Trigonal BiAlSb2Te6 from first principles

This crystal was built from BiInSb2Te6 (R3m; itself made from Sb2Te3 by substitution) by replacing In by Al.

Method
VASP relaxed the cell in r2SCAN+D3(BJ), with PBE PAW potentials (Al, Sb, Te, Bi_d), a 450 eV cutoff, Gaussian smearing of 0.1 eV.

Computing times, on virtual CPUs of a shared Intel Xeon server
Method | k-points | One run
r2SCAN+D3(BJ) (VASP) | 8×8×8 | 3.4 min on 6 CPUs
r2SCAN+rVV10 (VASP) | 8×8×8 | 18 min on 2 CPUs
One run is the wall time to compute the 10-atom cell from scratch, at fixed geometry with those k-points, plus any analysis of its bands, orbitals and charges, which differs between methods.

The density of states is a broadened average over interpolated bands, and can be 20% or more from the value at the Fermi level itself.

Structure
{"space_group": "R3m (No. 160, hexagonal axes)", "abc_angstrom": [4.224, 4.224, 61.739], "angles": [90, 90, 120], "sites": [["Al", "3a", 0, 0, 0.8012], ["Sb", "3a", 0, 0, 0.1957], ["Sb", "3a", 0, 0, 0.701], ["Te", "3a", 0, 0, 0.3953], ["Te", "3a", 0, 0, 0.1131], ["Te", "3a", 0, 0, 0.0017], ["Te", "3a", 0, 0, 0.8898], ["Te", "3a", 0, 0, 0.6052], ["Te", "3a", 0, 0, 0.4959], ["Bi", "3a", 0, 0, 0.3012]]}

Properties
Method | Formation energy (eV/atom) | Volume per atom (Å³) | Density of states at E_F (states/eV per atom)
r2SCAN+D3(BJ) | −0.224 | 31.80 | 0.03

It has no band gap in r2SCAN+D3(BJ).